Relaxed structures: Nb2W2Mo

Films of Nb2W2Mo with (100) faces were cut to different thicknesses. Each has the bulk's composition, and bare surfaces. Indices refer to the conventional cell of the ordered crystal (C2/m). The in-plane lattice was held at the bulk's, and all atoms relaxed.

The (100) surface of Nb2W2Mo (C2/m), 6.6 Å film, relaxed in PBE (GPAW):
5
Lattice="4.5414 0 0 0 2.792 0 0 0 18.2903" pbc="T T F"
W 0 2.691 6.701
Nb 2.271 0.947 7.767
Mo 0 1.848 9.145
Nb 2.271 2.749 10.523
W 0 1.005 11.589

The (100) surface of Nb2W2Mo (C2/m), 13.2 Å film, relaxed in PBE (GPAW):
10
Lattice="4.5414 0 0 0 2.792 0 0 0 24.8656" pbc="T T F"
W 0 2.657 6.725
Nb 2.271 0.908 7.762
Mo 0 1.862 9.138
Nb 2.271 2.753 10.462
W 0 0.922 11.798
W 2.271 1.83 13.067
Nb 0 2.79 14.404
Mo 2.271 0.89 15.728
Nb 0 1.844 17.103
W 2.271 0.094 18.141

The (100) surface of Nb2W2Mo (C2/m), 19.7 Å film, relaxed in PBE (GPAW):
15
Lattice="4.5414 0 0 0 2.792 0 0 0 31.4409" pbc="T T F"
W 0 2.693 6.721
Nb 2.271 0.939 7.759
Mo 0 1.894 9.133
Nb 2.271 2.777 10.452
W 0 0.933 11.795
W 2.271 1.833 13.07
Nb 0 2.787 14.393
Mo 2.271 0.904 15.72
Nb 0 1.812 17.048
W 2.271 2.766 18.371
W 0 0.874 19.646
Nb 2.271 1.823 20.989
Mo 0 2.706 22.308
Nb 2.271 0.868 23.682
W 0 1.906 24.72
